Relaxed structures: NiPtCu6

In NiPtCu6, every Pt atom was replaced by Co, Ru, Rh or Ir. Each began in the structure of NiPtCu6, and the atoms and the lattice relaxed within its symmetry.

NiPtCu6 (P4/mmm), relaxed in vdW-DF-cx (SIESTA):
{"group": "P4/mmm", "cell": {"a": 5.131, "c": 3.598}, "sites": [["Cu", "2f", 0, 0.5, 0], ["Cu", "4k", 0.2421, 0.2421, 0.5], ["Ni", "1a", 0, 0, 0], ["Pt", "1c", 0.5, 0.5, 0]]}

CoNiCu6 (P4/mmm), spin-polarized, relaxed in PBEsol (VASP):
{"group": "P4/mmm", "cell": {"a": 5.008, "c": 3.543}, "sites": [["Co", "1c", 0.5, 0.5, 0], ["Cu", "2f", 0, 0.5, 0], ["Cu", "4k", 0.2501, 0.2501, 0.5], ["Ni", "1a", 0, 0, 0]]}

NiRuCu6 (P4/mmm), relaxed in PBEsol (VASP):
{"group": "P4/mmm", "cell": {"a": 5.117, "c": 3.532}, "sites": [["Cu", "2f", 0, 0.5, 0], ["Cu", "4k", 0.2446, 0.2446, 0.5], ["Ni", "1a", 0, 0, 0], ["Ru", "1c", 0.5, 0.5, 0]]}

NiRhCu6 (P4/mmm), relaxed in r2SCAN (VASP):
{"group": "P4/mmm", "cell": {"a": 5.143, "c": 3.537}, "sites": [["Cu", "2f", 0, 0.5, 0], ["Cu", "4k", 0.2433, 0.2433, 0.5], ["Ni", "1a", 0, 0, 0], ["Rh", "1c", 0.5, 0.5, 0]]}

NiRhCu6 (P4/mmm), relaxed in PBEsol (VASP):
{"group": "P4/mmm", "cell": {"a": 5.11, "c": 3.54}, "sites": [["Cu", "2f", 0, 0.5, 0], ["Cu", "4k", 0.2438, 0.2438, 0.5], ["Ni", "1a", 0, 0, 0], ["Rh", "1c", 0.5, 0.5, 0]]}

NiIrCu6 (P4/mmm), relaxed in PBEsol (VASP):
{"group": "P4/mmm", "cell": {"a": 5.126, "c": 3.541}, "sites": [["Cu", "2f", 0, 0.5, 0], ["Cu", "4k", 0.2435, 0.2435, 0.5], ["Ir", "1c", 0.5, 0.5, 0], ["Ni", "1a", 0, 0, 0]]}

NiIrCu6 (P4/mmm), relaxed in vdW-DF-cx (SIESTA):
{"group": "P4/mmm", "cell": {"a": 5.157, "c": 3.531}, "sites": [["Cu", "2f", 0, 0.5, 0], ["Cu", "4k", 0.2431, 0.2431, 0.5], ["Ir", "1c", 0.5, 0.5, 0], ["Ni", "1a", 0, 0, 0]]}

CoNiCu6 (P4/mmm), held on the lattice of NiPtCu6, spin-polarized, relaxed in r2SCAN (VASP):
{"group": "P4/mmm", "cell": {"a": 5.142, "c": 3.598}, "sites": [["Co", "1c", 0.5, 0.5, 0], ["Cu", "2f", 0, 0.5, 0], ["Cu", "4k", 0.2475, 0.2475, 0.5], ["Ni", "1a", 0, 0, 0]]}

CoNiCu6 (P4/mmm), held on the lattice of NiPtCu6, spin-polarized, relaxed in PBEsol (VASP):
{"group": "P4/mmm", "cell": {"a": 5.121, "c": 3.582}, "sites": [["Co", "1c", 0.5, 0.5, 0], ["Cu", "2f", 0, 0.5, 0], ["Cu", "4k", 0.2501, 0.2501, 0.5], ["Ni", "1a", 0, 0, 0]]}
